Relaxed structures: Au3BiTe4

In Au3BiTe4, every Te atom was replaced by S or Se. Each began in the structure of Au3BiTe4, and the atoms and the lattice relaxed within its symmetry.

Au3BiS4 (C2/m), unstable to distortion according to a learned potential, relaxed in PBEsol (VASP):
{"group": "C2/m", "cell": {"a": 10.188, "b": 7.652, "c": 4.201, "beta": 91.94}, "sites": [["Au", "2a", 0, 0, 0], ["Au", "4f", 0.25, 0.25, 0.5], ["Bi", "2b", 0, 0.5, 0], ["S", "4h", 0, 0.2514, 0.5], ["S", "4i", 0.2282, 0, 0.1703]]}
